Relaxed structures from a DFT study of vanadium (V, which isn't a vacancy) on Al's site in AlN (P63mc)

They can include metastable forms and reference structures, such as a clean host or a free molecule. Learned potentials proposed many of the starting structures, and made any amorphous part.

A periodic cell (Al77N78V, charge -2, atomic moments summing to 2.9 μB), relaxed in r2SCAN:
156
Lattice="10.8748 2.6908 4.9791 6.2141 5.3816 -9.9581 -1.5535 8.0724 9.9581" pbc="T T T"
Al 7.763 6.287 -7.458
N 4.625 6.27 -5.528
N 7.793 6.269 -5.53
N 10.894 6.273 -5.547
Al 4.655 4.485 -4.971
Al 7.772 4.487 -4.97
Al 6.211 7.179 -5.029
Al 9.334 7.174 -4.973
Al 12.45 7.182 -4.975
N 4.666 4.485 -3.077
N 7.766 4.483 -3.068
N 6.211 7.179 -3.098
N 9.325 7.179 -3.069
N 12.428 7.178 -3.07
N 15.531 7.17 -3.055
N 7.77 9.87 -3.065
N 10.867 9.875 -3.066
N 13.967 9.869 -3.064
Al 3.109 3.586 -2.488
Al 6.211 3.587 -2.481
Al 4.664 6.281 -2.497
Al 7.759 6.285 -2.504
Al 10.876 6.281 -2.486
Al 13.984 6.28 -2.49
Al 6.213 8.966 -2.496
Al 9.319 8.973 -2.481
Al 12.423 8.975 -2.484
Al 15.529 8.969 -2.465
N 3.145 3.609 -0.606
N 6.225 3.592 -0.585
N 4.673 6.283 -0.592
N 7.763 6.28 -0.604
N 10.874 6.277 -0.587
N 13.978 6.279 -0.594
N 6.217 8.962 -0.59
N 9.327 8.965 -0.586
N 12.416 8.973 -0.584
N 4.662 11.63 -0.593
N 7.777 11.623 -0.567
N 10.869 11.665 -0.573
N 13.973 11.662 -0.574
Al 3.06 1.818 0.028
Al 1.531 4.399 0.025
Al 4.668 4.49 0.004
Al 7.77 4.492 0.001
Al 10.877 4.486 0.018
Al 3.109 7.159 0.007
Al 6.216 7.176 0.003
Al 9.314 7.174 -0.007
Al 12.428 7.178 0.001
Al 4.661 9.859 0.003
Al 7.771 9.853 0.012
Al 10.869 9.868 0.016
Al 13.967 9.867 0.021
Al 6.199 12.558 0.02
Al 9.303 12.572 0.012
Al 12.422 12.562 0.016
N 3.137 1.789 1.944
N 1.558 4.497 1.937
N 4.661 4.485 1.909
N 7.76 4.499 1.886
N 10.885 4.482 1.916
N 3.114 7.18 1.908
N 6.208 7.18 1.905
N 9.303 7.18 1.876
N 12.436 7.175 1.886
N 4.663 9.873 1.907
N 7.771 9.86 1.913
N 10.876 9.859 1.916
N 13.97 9.865 1.919
N 6.231 12.544 1.931
N 9.331 12.555 1.918
N 12.428 12.56 1.915
N 15.526 12.552 1.911
N -0.017 1.803 2.176
Al 3.102 3.582 2.505
Al 6.221 3.594 2.506
Al 9.311 3.589 2.514
Al 1.56 6.28 2.491
Al 4.66 6.276 2.496
Al 7.766 6.281 2.496
Al 10.864 6.296 2.498
Al 12.426 8.95 2.524
Al 3.113 8.972 2.489
Al 6.213 8.973 2.495
Al 9.319 8.959 2.507
Al 4.665 11.675 2.499
Al 7.775 11.657 2.502
Al 10.879 11.655 2.505
Al 13.978 11.657 2.505
Al 9.338 14.351 2.509
Al 12.448 14.359 2.52
N 9.173 3.538 4.337
N 10.82 6.457 4.321
N -0.005 3.625 4.433
N 3.1 3.592 4.41
N 6.182 3.597 4.403
N 1.56 6.288 4.392
N 4.649 6.286 4.399
N 7.741 6.293 4.395
N 3.112 8.97 4.386
N 6.204 8.976 4.397
N 9.293 9 4.402
N 12.443 8.953 4.416
N 10.881 11.649 4.403
N 13.983 11.647 4.402
N 4.66 11.661 4.404
N 7.772 11.665 4.404
N 12.444 14.336 4.415
Al 1.552 4.496 4.994
Al 4.649 4.49 4.992
Al 7.766 4.486 4.984
V 11.058 4.458 5.043
Al 3.101 7.184 4.997
Al 6.203 7.18 4.99
Al 9.304 7.188 4.984
Al 10.881 9.843 4.982
Al 1.559 9.87 4.968
Al 4.656 9.871 4.992
Al 7.756 9.878 4.99
Al 9.331 12.553 4.987
Al 12.435 12.553 4.988
Al 14.022 15.297 4.994
N -0.001 7.145 6.844
N 1.573 9.877 6.846
N 3.101 7.184 6.899
N 6.209 7.178 6.892
N 9.31 7.185 6.892
N 4.657 9.866 6.889
N 7.759 9.872 6.89
N 10.873 9.866 6.887
N 9.322 12.557 6.887
N 12.427 12.552 6.889
Al 0.035 8.942 7.439
Al 1.545 6.282 7.497
Al 4.654 6.285 7.487
Al 7.771 6.276 7.48
Al 10.875 6.285 7.497
Al 3.097 8.982 7.504
Al 6.209 8.972 7.479
Al 9.316 8.969 7.469
Al 7.766 11.664 7.476
Al 10.873 11.657 7.472
N 0.233 8.812 9.244
N 3.131 8.988 9.398
N 6.217 8.971 9.375
N 9.313 8.972 9.364
N 7.772 11.665 9.372
N 10.874 11.66 9.371
Al 10.873 9.857 9.947
Al 9.313 7.182 9.973
Al 4.667 9.874 9.979
Al 7.768 9.87 9.964
N 7.778 9.861 11.849
N 4.68 9.869 11.879
Al 9.324 8.968 12.456

A periodic cell (Al77N78V, charge -1, atomic moments summing to 2.5 μB), relaxed in r2SCAN:
156
Lattice="10.8748 2.6908 4.9791 6.2141 5.3816 -9.9581 -1.5535 8.0724 9.9581" pbc="T T T"
Al 7.772 6.279 -7.449
N 10.877 6.275 -5.552
N 4.646 6.27 -5.545
N 7.783 6.271 -5.537
Al 4.656 4.484 -4.968
Al 7.769 4.485 -4.963
Al 6.212 7.178 -5
Al 9.326 7.176 -4.965
Al 12.431 7.181 -4.969
N 4.665 4.482 -3.068
N 7.77 4.48 -3.063
N 6.216 7.177 -3.084
N 9.328 7.176 -3.063
N 12.428 7.175 -3.065
N 15.533 7.169 -3.065
N 7.771 9.865 -3.068
N 10.868 9.871 -3.066
N 13.97 9.868 -3.055
Al 3.107 3.588 -2.477
Al 6.214 3.586 -2.479
Al 4.665 6.279 -2.49
Al 7.766 6.281 -2.493
Al 10.879 6.275 -2.475
Al 13.984 6.277 -2.482
Al 6.215 8.969 -2.488
Al 9.322 8.97 -2.478
Al 12.425 8.973 -2.481
Al 15.54 8.977 -2.48
N 3.115 3.588 -0.578
N 6.219 3.586 -0.582
N 4.666 6.279 -0.585
N 7.766 6.281 -0.595
N 10.877 6.27 -0.573
N 13.982 6.275 -0.586
N 6.216 8.965 -0.583
N 9.325 8.961 -0.583
N 12.423 8.969 -0.581
N 7.788 11.631 -0.573
N 4.667 11.659 -0.576
N 10.879 11.654 -0.574
N 13.981 11.661 -0.574
Al 3.135 1.784 0.02
Al 1.563 4.511 0.01
Al 4.664 4.484 0.008
Al 7.765 4.49 0.001
Al 10.877 4.483 0.043
Al 3.118 7.185 0.009
Al 6.216 7.174 0.005
Al 9.32 7.172 0
Al 12.434 7.177 0.002
Al 4.665 9.871 0.009
Al 7.775 9.852 0.013
Al 10.873 9.86 0.014
Al 13.979 9.864 0.01
Al 6.239 12.544 0.019
Al 9.325 12.556 0.013
Al 12.43 12.555 0.013
N 3.122 1.795 1.923
N 1.557 4.493 1.914
N 4.659 4.49 1.909
N 7.753 4.494 1.887
N 3.109 7.18 1.909
N 6.208 7.179 1.904
N 9.307 7.18 1.887
N 12.444 7.184 1.89
N 4.66 9.867 1.91
N 7.764 9.862 1.912
N 10.871 9.858 1.915
N 13.983 9.87 1.911
N 6.22 12.548 1.921
N 12.425 12.549 1.913
N 9.322 12.556 1.916
N 15.534 12.558 1.914
N 0.009 1.789 2.044
N 10.875 4.483 1.959
Al 3.103 3.589 2.5
Al 6.213 3.595 2.513
Al 9.287 3.569 2.495
Al 1.555 6.279 2.5
Al 4.658 6.281 2.503
Al 7.765 6.279 2.497
Al 10.876 6.315 2.493
Al 3.107 8.971 2.501
Al 6.211 8.97 2.504
Al 9.314 8.962 2.514
Al 12.433 8.97 2.504
Al 4.661 11.666 2.5
Al 7.768 11.657 2.506
Al 10.871 11.654 2.504
Al 13.983 11.661 2.502
Al 12.432 14.344 2.509
Al 9.328 14.353 2.507
N 9.155 3.482 4.337
N 10.885 6.473 4.336
N -0.003 3.607 4.413
N 3.097 3.589 4.403
N 6.183 3.596 4.409
N 1.557 6.284 4.4
N 4.652 6.284 4.403
N 7.748 6.287 4.389
N 3.106 8.972 4.399
N 6.208 8.973 4.404
N 9.298 8.984 4.409
N 12.447 9.002 4.401
N 4.66 11.662 4.404
N 7.765 11.662 4.406
N 10.868 11.651 4.402
N 13.987 11.666 4.403
N 12.41 14.316 4.405
V 10.84 4.501 4.917
Al 1.548 4.489 4.991
Al 4.647 4.489 4.992
Al 7.77 4.488 4.998
Al 3.103 7.182 4.994
Al 6.21 7.176 4.99
Al 9.319 7.163 4.996
Al 1.554 9.869 4.988
Al 4.657 9.869 4.989
Al 7.761 9.872 4.995
Al 10.867 9.855 4.988
Al 12.42 12.54 4.993
Al 9.321 12.554 4.992
Al 13.962 15.226 4.991
N 0.004 7.163 6.88
N 3.106 7.179 6.895
N 6.21 7.177 6.891
N 9.312 7.183 6.901
N 1.566 9.872 6.878
N 4.664 9.867 6.887
N 7.764 9.871 6.896
N 10.874 9.866 6.892
N 9.322 12.555 6.892
N 12.424 12.55 6.894
Al 1.555 6.274 7.489
Al 4.66 6.279 7.485
Al 7.77 6.276 7.481
Al 10.87 6.271 7.478
Al 0.029 8.954 7.491
Al 3.112 8.974 7.489
Al 6.214 8.969 7.481
Al 9.32 8.966 7.477
Al 7.771 11.661 7.488
Al 10.871 11.656 7.485
N 0.148 8.889 9.346
N 3.147 8.97 9.386
N 6.224 8.967 9.378
N 9.324 8.973 9.375
N 7.773 11.663 9.389
N 10.871 11.661 9.387
Al 9.321 7.181 9.97
Al 4.68 9.869 9.977
Al 7.774 9.862 9.964
Al 10.876 9.863 9.968
N 7.767 9.848 11.851
N 4.671 9.871 11.878
Al 9.323 8.972 12.461

A periodic cell (Al77N78V, charge +1, atomic moments summing to 0.9 μB), relaxed in r2SCAN:
156
Lattice="10.8748 2.6908 4.9791 6.2141 5.3816 -9.9581 -1.5535 8.0724 9.9581" pbc="T T T"
Al 7.784 6.262 -7.462
N 4.664 6.281 -5.569
N 7.763 6.28 -5.572
N 10.873 6.276 -5.559
Al 4.665 4.484 -4.971
Al 7.768 4.483 -4.97
Al 6.215 7.176 -4.968
Al 9.321 7.175 -4.971
Al 12.422 7.172 -4.967
N 4.662 4.488 -3.074
N 7.767 4.487 -3.072
N 6.214 7.177 -3.074
N 9.318 7.174 -3.072
N 12.427 7.174 -3.068
N 15.534 7.171 -3.074
N 7.766 9.865 -3.075
N 10.873 9.866 -3.072
N 13.977 9.866 -3.074
Al 3.114 3.591 -2.487
Al 6.215 3.588 -2.484
Al 4.662 6.281 -2.48
Al 7.765 6.279 -2.479
Al 10.87 6.278 -2.48
Al 13.975 6.273 -2.477
Al 6.215 8.969 -2.482
Al 9.319 8.969 -2.483
Al 12.419 8.967 -2.477
Al 15.509 8.953 -2.476
N 1.576 0.907 -0.597
N 3.113 3.59 -0.584
N 6.217 3.589 -0.583
N 4.663 6.279 -0.582
N 7.767 6.279 -0.58
N 10.875 6.278 -0.574
N 13.984 6.28 -0.58
N 6.216 8.97 -0.583
N 9.321 8.97 -0.584
N 12.429 8.97 -0.581
N 4.664 11.661 -0.585
N 7.77 11.663 -0.587
N 10.875 11.659 -0.583
N 13.981 11.661 -0.583
Al 3.147 1.811 0.019
Al 1.588 4.509 0.018
Al 4.671 4.49 0.008
Al 7.766 4.486 0.005
Al 10.875 4.484 0.001
Al 3.113 7.18 0.009
Al 6.215 7.177 0.008
Al 9.317 7.179 0.003
Al 12.432 7.178 0.004
Al 4.663 9.857 0.009
Al 7.769 9.865 0.006
Al 10.874 9.867 0.007
Al 13.981 9.869 0.008
Al 6.222 12.528 0.011
Al 9.326 12.556 0.008
Al 12.426 12.556 0.008
N -0.009 1.787 1.87
N 3.107 1.793 1.906
N 1.554 4.482 1.906
N 4.66 4.484 1.908
N 7.767 4.483 1.912
N 10.873 4.482 1.926
N 3.109 7.175 1.908
N 6.215 7.176 1.908
N 9.319 7.177 1.906
N 12.433 7.178 1.907
N 4.662 9.868 1.906
N 7.77 9.868 1.905
N 10.876 9.867 1.906
N 13.985 9.867 1.905
N 6.216 12.555 1.899
N 9.322 12.557 1.906
N 12.428 12.556 1.908
N 15.537 12.557 1.905
Al 3.112 3.589 2.504
Al 6.209 3.583 2.495
Al 9.31 3.58 2.46
Al 1.556 6.284 2.498
Al 4.662 6.28 2.497
Al 7.764 6.282 2.491
Al 10.875 6.294 2.454
Al 3.109 8.969 2.497
Al 6.216 8.97 2.495
Al 9.323 8.974 2.493
Al 12.431 8.976 2.494
Al 4.663 11.655 2.502
Al 7.775 11.656 2.5
Al 10.875 11.659 2.499
Al 13.982 11.66 2.497
Al 9.326 14.346 2.502
Al 12.424 14.345 2.497
N 0 3.583 4.385
N 3.107 3.586 4.397
N 6.209 3.584 4.396
N 9.298 3.576 4.408
N 1.554 6.275 4.396
N 4.661 6.279 4.396
N 7.77 6.28 4.394
N 10.893 6.293 4.378
N 3.109 8.969 4.396
N 6.216 8.969 4.395
N 9.323 8.969 4.394
N 12.432 8.974 4.395
N 4.662 11.66 4.396
N 7.768 11.661 4.398
N 10.873 11.658 4.399
N 13.983 11.662 4.396
N 12.423 14.347 4.398
V 10.865 4.474 4.929
Al 1.555 4.482 4.986
Al 4.655 4.487 4.989
Al 7.726 4.503 4.997
Al 3.108 7.175 4.986
Al 6.208 7.18 4.986
Al 9.302 7.192 4.989
Al 1.56 9.867 4.981
Al 4.663 9.865 4.987
Al 7.765 9.868 4.988
Al 10.876 9.867 4.989
Al 12.425 12.548 4.989
Al 9.321 12.555 4.992
Al 13.976 15.2 4.997
N 0.001 7.172 6.885
N 3.108 7.176 6.885
N 6.215 7.175 6.885
N 9.32 7.174 6.878
N 1.558 9.868 6.886
N 4.662 9.867 6.886
N 7.768 9.866 6.888
N 10.875 9.865 6.889
N 9.32 12.556 6.894
N 12.428 12.556 6.89
Al 0.014 8.962 7.428
Al 1.56 6.275 7.471
Al 4.661 6.278 7.476
Al 7.762 6.281 7.481
Al 10.871 6.299 7.474
Al 3.114 8.967 7.473
Al 6.214 8.97 7.476
Al 9.32 8.974 7.477
Al 7.764 11.66 7.478
Al 10.875 11.659 7.479
N 3.112 8.969 9.374
N 6.215 8.968 9.377
N 9.321 8.966 9.376
N 7.769 11.659 9.384
N 10.875 11.659 9.385
Al 9.32 7.172 9.965
Al 4.666 9.868 9.965
Al 7.767 9.861 9.962
Al 10.877 9.86 9.959
N 4.66 9.864 11.866
N 7.767 9.863 11.87
Al 9.323 8.964 12.449

A periodic cell (Al31N32V, charge +2), relaxed in HSE06:
64
Lattice="7.7677 2.6908 -4.9791 -1.5535 8.0724 -4.9791 7.7677 2.6908 4.9791" pbc="T T T"
N 7.762 9.866 -8.053
N 4.66 9.863 -8.049
Al 6.214 8.963 -7.454
N 4.657 6.279 -5.563
N 3.097 8.97 -5.56
N 6.218 8.959 -5.556
N 9.31 8.963 -5.56
N 10.875 11.671 -5.561
N 7.769 6.205 -5.535
Al 4.621 4.516 -4.953
V 7.767 4.485 -4.984
Al 3.098 7.18 -4.966
Al 6.166 7.192 -4.953
Al 9.366 7.198 -4.952
Al 4.661 9.862 -4.976
Al 7.764 9.864 -4.97
Al 10.87 9.868 -4.971
Al 12.431 12.506 -4.952
N 7.765 4.485 -3.178
N 1.547 4.482 -3.068
N 4.659 4.487 -3.072
N 10.872 4.488 -3.073
N 3.103 7.176 -3.068
N 6.21 7.175 -3.072
N 9.322 7.177 -3.07
N 12.432 7.173 -3.064
N 4.659 9.873 -3.067
N 7.764 9.872 -3.062
N 10.874 9.866 -3.074
N 13.986 9.863 -3.065
Al 3.101 3.588 -2.483
Al 6.166 3.56 -2.475
Al 9.368 3.561 -2.475
Al 1.557 6.276 -2.481
Al 4.651 6.283 -2.471
Al 7.767 6.333 -2.476
Al 10.879 6.281 -2.474
Al 3.11 8.966 -2.482
Al 6.211 8.973 -2.483
Al 9.326 8.979 -2.482
Al 12.423 8.972 -2.487
Al 10.868 11.65 -2.482
N 1.488 0.934 -0.557
N 3.11 3.59 -0.583
N 6.22 3.588 -0.595
N 9.316 3.59 -0.593
N 4.657 6.28 -0.577
N 7.77 6.271 -0.594
N 10.884 6.279 -0.577
N 14.047 6.314 -0.556
N 6.212 8.965 -0.583
N 9.315 8.976 -0.581
Al 3.145 1.825 0.025
Al 4.665 4.494 0.006
Al 7.768 4.483 -0.003
Al 10.875 4.487 0.009
Al 6.208 7.165 0.006
Al 9.324 7.176 0.003
Al 7.76 9.816 0.025
N 7.767 4.485 1.906
N 10.867 4.484 1.917
Al 6.214 3.588 2.438
Al 9.32 3.587 2.439
Al 7.767 6.279 2.438

A periodic cell (Al31N32V, charge +1, net moment 1 μB), relaxed in HSE06:
64
Lattice="7.7677 2.6908 -4.9791 -1.5535 8.0724 -4.9791 7.7677 2.6908 4.9791" pbc="T T T"
N 7.764 9.866 -8.051
N 4.655 9.864 -8.044
Al 3.101 8.964 -7.455
Al 6.212 8.968 -7.456
N 4.661 6.281 -5.557
N 7.782 6.275 -5.567
N 3.105 8.969 -5.555
N 6.214 8.967 -5.557
N 9.319 8.971 -5.559
N 10.869 11.661 -5.556
Al 4.625 4.505 -4.952
V 7.754 4.475 -5.012
Al 0 7.152 -4.961
Al 3.104 7.177 -4.966
Al 6.197 7.187 -4.962
Al 9.347 7.195 -4.953
Al 4.66 9.864 -4.969
Al 7.766 9.864 -4.972
Al 10.872 9.866 -4.966
Al 12.424 12.515 -4.954
N 1.55 4.486 -3.069
N 4.653 4.487 -3.063
N 7.755 4.481 -3.108
N 10.871 4.486 -3.062
N 3.104 7.177 -3.068
N 6.209 7.178 -3.071
N 9.318 7.174 -3.063
N 12.427 7.175 -3.063
N 4.656 9.869 -3.065
N 7.765 9.867 -3.069
N 10.871 9.867 -3.067
N 13.976 9.869 -3.07
Al 3.1 3.587 -2.476
Al 6.187 3.573 -2.47
Al 9.332 3.574 -2.478
Al 1.555 6.279 -2.48
Al 4.654 6.282 -2.473
Al 7.76 6.3 -2.479
Al 10.874 6.279 -2.473
Al 3.105 8.966 -2.476
Al 6.212 8.973 -2.481
Al 9.321 8.972 -2.479
Al 12.423 8.972 -2.48
N 1.555 0.915 -0.579
N 3.109 3.59 -0.576
N 6.216 3.588 -0.578
N 9.315 3.589 -0.583
N 4.658 6.279 -0.576
N 7.768 6.275 -0.583
N 10.872 6.278 -0.576
N 13.971 6.276 -0.557
N 6.215 8.969 -0.58
N 9.318 8.973 -0.579
Al 3.135 1.811 0.028
Al 4.661 4.491 0.011
Al 7.766 4.485 0.01
Al 10.871 4.486 0.01
Al 6.21 7.17 0.008
Al 9.32 7.178 0.008
N 7.761 4.484 1.926
N 10.87 4.485 1.913
Al 6.203 3.583 2.473
Al 9.325 3.582 2.462
Al 7.764 6.29 2.466

A periodic cell (Al31N32V, net moment 2 μB), relaxed in HSE06:
64
Lattice="7.7677 2.6908 -4.9791 -1.5535 8.0724 -4.9791 7.7677 2.6908 4.9791" pbc="T T T"
N 4.659 9.87 -8.05
N 7.769 9.866 -8.047
Al 3.109 8.97 -7.462
Al 6.212 8.974 -7.46
N 4.664 6.276 -5.556
N 7.764 6.36 -5.586
N 3.122 8.967 -5.564
N 6.211 8.984 -5.563
N 9.33 8.978 -5.564
N 10.872 11.647 -5.565
Al 4.636 4.48 -4.966
V 7.765 4.485 -5.035
Al 0.016 7.159 -4.968
Al 3.107 7.175 -4.975
Al 6.206 7.199 -4.968
Al 9.325 7.194 -4.969
Al 4.662 9.868 -4.973
Al 7.771 9.862 -4.975
Al 10.874 9.866 -4.969
Al 12.414 12.544 -4.969
N 1.556 4.486 -3.078
N 4.656 4.485 -3.066
N 10.875 4.483 -3.067
N 3.106 7.174 -3.076
N 6.211 7.178 -3.067
N 9.316 7.175 -3.071
N 12.415 7.181 -3.076
N 4.66 9.863 -3.077
N 7.766 9.858 -3.078
N 10.872 9.867 -3.069
N 13.97 9.873 -3.078
N 7.765 4.485 -3.032
Al -0.004 3.61 -2.496
Al 3.103 3.586 -2.479
Al 6.213 3.59 -2.473
Al 9.319 3.588 -2.472
Al 1.557 6.277 -2.483
Al 4.659 6.279 -2.481
Al 7.764 6.277 -2.473
Al 10.868 6.277 -2.481
Al 3.109 8.965 -2.484
Al 6.212 8.972 -2.481
Al 9.321 8.967 -2.482
Al 12.426 8.971 -2.478
N 1.624 0.855 -0.607
N 3.102 3.583 -0.578
N 6.203 3.589 -0.568
N 9.326 3.584 -0.568
N 13.908 6.24 -0.607
N 4.658 6.279 -0.582
N 7.762 6.284 -0.569
N 10.861 6.273 -0.583
N 6.215 8.975 -0.579
N 9.33 8.957 -0.584
Al 3.128 1.787 0.012
Al 4.652 4.489 0.007
Al 7.766 4.484 0.004
Al 10.881 4.482 0.005
Al 6.207 7.18 0.005
Al 9.32 7.172 0.005
N 7.766 4.486 1.932
N 10.88 4.489 1.901
Al 6.193 3.58 2.483
Al 9.339 3.576 2.482

A periodic cell (Al31N32V, charge -1, net moment 3 μB), relaxed in HSE06:
64
Lattice="7.7677 2.6908 -4.9791 -1.5535 8.0724 -4.9791 7.7677 2.6908 4.9791" pbc="T T T"
N 4.657 9.871 -8.051
N 7.774 9.857 -8.039
Al 3.109 8.975 -7.454
Al 6.21 8.974 -7.455
N 4.651 6.283 -5.567
N 7.762 6.458 -5.628
N 3.134 8.972 -5.56
N 6.204 8.993 -5.562
N 9.343 8.982 -5.559
N 10.874 11.633 -5.559
Al 4.656 4.482 -4.97
V 7.74 4.498 -5.041
Al 0.021 7.165 -4.966
Al 3.103 7.177 -4.979
Al 6.214 7.178 -4.97
Al 9.314 7.188 -4.976
Al 4.666 9.871 -4.971
Al 7.772 9.853 -4.977
Al 10.876 9.864 -4.966
Al 12.411 12.555 -4.976
N 1.563 4.489 -3.085
N 4.652 4.485 -3.062
N 10.886 4.482 -3.06
N 3.107 7.175 -3.078
N 6.21 7.181 -3.062
N 9.315 7.176 -3.072
N 12.406 7.189 -3.091
N 4.661 9.855 -3.084
N 7.767 9.852 -3.082
N 10.866 9.871 -3.067
N 13.959 9.878 -3.091
N 7.777 4.477 -2.94
Al -0.007 3.623 -2.495
Al 3.103 3.586 -2.482
Al 6.223 3.6 -2.475
Al 9.321 3.587 -2.465
Al 1.561 6.273 -2.476
Al 4.662 6.277 -2.488
Al 7.761 6.263 -2.476
Al 10.868 6.279 -2.477
Al 3.115 8.964 -2.476
Al 6.213 8.972 -2.482
Al 9.317 8.964 -2.476
Al 12.423 8.972 -2.482
N 1.697 0.814 -0.622
N 3.103 3.583 -0.581
N 6.199 3.589 -0.559
N 9.337 3.578 -0.553
N 13.822 6.193 -0.648
N 4.657 6.28 -0.589
N 7.758 6.29 -0.56
N 10.849 6.275 -0.584
N 9.333 8.944 -0.581
N 6.215 8.976 -0.58
Al 3.125 1.781 0.013
Al 4.649 4.487 0
Al 7.769 4.484 -0.001
Al 10.888 4.487 0.002
Al 6.205 7.184 0
Al 9.319 7.167 0.007
N 7.765 4.485 1.939
N 10.886 4.491 1.896
Al 6.179 3.576 2.484
Al 9.347 3.573 2.498

A periodic cell (Al31N32V, charge -2, net moment 4 μB), relaxed in HSE06:
64
Lattice="7.7677 2.6908 -4.9791 -1.5535 8.0724 -4.9791 7.7677 2.6908 4.9791" pbc="T T T"
N 4.648 9.869 -8.043
N 7.777 9.851 -8.033
Al 6.203 8.979 -7.459
Al 3.098 8.98 -7.443
N 7.71 6.476 -5.655
N 4.631 6.293 -5.563
N 6.186 9.003 -5.568
N 9.347 8.952 -5.552
N 10.894 11.634 -5.553
N 3.111 8.985 -5.547
Al 9.292 7.101 -4.964
Al -0.009 7.17 -4.97
Al 3.08 7.191 -4.975
Al 6.193 7.194 -4.982
Al 7.778 9.835 -4.993
Al 4.645 9.876 -4.966
Al 10.872 9.859 -4.965
Al 12.446 12.599 -4.974
V 7.936 4.502 -4.93
N 1.56 4.484 -3.085
N 4.654 4.489 -3.079
N 3.104 7.174 -3.071
N 6.205 7.181 -3.072
N 9.319 7.186 -3.051
N 12.406 7.194 -3.087
N 7.764 9.834 -3.111
N 4.664 9.86 -3.08
N 10.861 9.875 -3.062
N 13.945 9.882 -3.097
N 10.898 4.478 -3.041
N 7.754 4.486 -2.809
Al 3.107 3.586 -2.494
Al 6.209 3.591 -2.466
Al 9.316 3.593 -2.472
Al 1.559 6.262 -2.464
Al 4.661 6.275 -2.493
Al 7.767 6.277 -2.466
Al 10.868 6.276 -2.476
Al 3.123 8.966 -2.467
Al 6.214 8.972 -2.488
Al 9.311 8.969 -2.469
Al 12.414 8.976 -2.477
N 1.755 0.741 -0.716
N 13.84 6.221 -0.653
N 3.129 3.602 -0.61
N 6.186 3.586 -0.551
N 9.353 3.565 -0.552
N 4.657 6.28 -0.593
N 10.853 6.275 -0.584
N 9.325 8.938 -0.573
N 6.21 8.958 -0.595
N 7.757 6.304 -0.55
Al 3.046 1.81 0.018
Al 4.649 4.492 0.004
Al 7.77 4.481 -0.039
Al 10.902 4.481 -0.01
Al 6.198 7.184 -0.001
Al 9.32 7.169 0.009
Al 12.433 7.175 -0.007
N 7.77 4.487 1.897
N 10.892 4.496 1.875
Al 9.346 3.562 2.446
Al 6.2 3.591 2.499
Al 7.747 6.302 2.477

A periodic cell (Al31N32V, charge -4, net moment 4 μB), relaxed in HSE06:
64
Lattice="7.7677 2.6908 -4.9791 -1.5535 8.0724 -4.9791 7.7677 2.6908 4.9791" pbc="T T T"
N 4.651 9.826 -8.042
N 7.769 9.814 -8.025
Al 6.212 8.941 -7.439
Al 3.079 8.975 -7.432
N 6.195 9.032 -5.552
N 4.613 6.306 -5.54
N 7.709 6.552 -5.531
N 3.174 8.987 -5.54
N 9.359 8.974 -5.541
N 10.886 11.624 -5.539
V 7.884 4.402 -5.208
Al 3.059 7.203 -4.957
Al 6.167 7.231 -4.953
Al 9.308 7.151 -4.959
Al 4.673 9.921 -4.952
Al 7.784 9.872 -4.966
Al 12.442 12.58 -4.957
Al 4.581 4.498 -4.949
Al -0.003 7.137 -4.946
Al 10.881 9.862 -4.942
N 1.537 4.468 -3.059
N 4.599 4.51 -3.056
N 3.084 7.189 -3.051
N 6.163 7.217 -3.06
N 9.352 7.2 -3.065
N 12.454 7.184 -3.053
N 13.982 9.843 -3.055
N 4.666 9.888 -3.061
N 7.77 9.868 -3.08
N 10.922 4.509 -3.044
N 10.874 9.865 -3.04
N 7.762 4.488 -2.854
Al 6.185 3.58 -2.57
Al 9.341 3.576 -2.561
Al 7.76 6.308 -2.57
Al 3.063 3.559 -2.457
Al 1.544 6.242 -2.451
Al 4.644 6.29 -2.466
Al 10.901 6.294 -2.458
Al 6.216 9.025 -2.456
Al 9.303 8.986 -2.453
Al 12.445 8.958 -2.458
Al 3.135 8.997 -2.449
N 9.396 3.543 -0.667
N 6.139 3.567 -0.679
N 7.746 6.357 -0.682
N 1.918 0.692 -0.559
N 3.138 3.613 -0.563
N 4.659 6.278 -0.566
N 10.805 6.263 -0.571
N 6.206 8.927 -0.563
N 9.337 8.905 -0.56
N 13.7 6.189 -0.543
Al 7.765 4.489 -0.333
Al 3.148 1.814 0.036
Al 4.688 4.484 0.034
Al 10.875 4.467 0.016
Al 9.276 7.139 0.028
Al 6.225 7.152 0.032
N 7.74 4.511 1.472
N 10.866 4.48 1.904
Al 6.409 3.659 2.594
Al 9.139 3.679 2.591
Al 7.791 6.087 2.582
